Relaxed structures: Mg5CdO6

Biaxial strain was applied to Mg5CdO6 in the (001) plane. Positive strain is tensile. Indices refer to the conventional cell of the ordered crystal (C2/m). On the cubic axes of the simpler crystal in which Mg and Cd aren't told apart, (001) is of the type {111}. The atoms and the rest of the lattice relaxed, so that the only stress is the imposed one.

Mg5CdO6 (C2/m), -0.75% biaxial strain in the (001) plane, relaxed in PBEsol (VASP):
{"group": "C2/m", "cell": {"a": 15.751, "b": 3.015, "c": 5.301, "beta": 109.22}, "sites": [["Cd", "2d", 0, 0.5, 0.5], ["Mg", "2a", 0, 0, 0], ["Mg", "4i", 0.1684, 0, 0.5007], ["Mg", "4i", 0.1705, 0.5, 0.0072], ["O", "4i", 0.0872, 0.5, 0.2392], ["O", "4i", 0.0937, 0, 0.7787], ["O", "4i", 0.2485, 0.5, 0.7443]]}

Mg5CdO6 (C2/m), +0.75% biaxial strain in the (001) plane, relaxed in PBEsol (VASP):
{"group": "C2/m", "cell": {"a": 15.925, "b": 3.061, "c": 5.273, "beta": 108.97}, "sites": [["Cd", "2d", 0, 0.5, 0.5], ["Mg", "2a", 0, 0, 0], ["Mg", "4i", 0.1685, 0, 0.837], ["Mg", "4i", 0.1703, 0.5, 0.335], ["O", "4i", 0.0871, 0.5, 0.936], ["O", "4i", 0.0938, 0, 0.4115], ["O", "4i", 0.2486, 0.5, 0.7526]]}

Mg5CdO6 (C2/m), +1.5% biaxial strain in the (001) plane, relaxed in PBEsol (VASP):
{"group": "C2/m", "cell": {"a": 15.973, "b": 3.083, "c": 5.259, "beta": 108.45}, "sites": [["Cd", "2d", 0, 0.5, 0.5], ["Mg", "2a", 0, 0, 0], ["Mg", "4i", 0.1686, 0, 0.8376], ["Mg", "4i", 0.1702, 0.5, 0.3357], ["O", "4i", 0.087, 0.5, 0.9365], ["O", "4i", 0.0938, 0, 0.413], ["O", "4i", 0.2487, 0.5, 0.7526]]}

Mg5CdO6 (C2/m), +1.5% biaxial strain in the (001) plane, other dimensions held, relaxed in PBEsol (VASP):
{"group": "C2/m", "cell": {"a": 16.021, "b": 3.083, "c": 5.296, "beta": 108.8}, "sites": [["Cd", "2d", 0, 0.5, 0.5], ["Mg", "2a", 0, 0, 0], ["Mg", "4i", 0.1686, 0, 0.8372], ["Mg", "4i", 0.1701, 0.5, 0.3351], ["O", "4i", 0.087, 0.5, 0.9359], ["O", "4i", 0.0937, 0, 0.4121], ["O", "4i", 0.2487, 0.5, 0.7526]]}
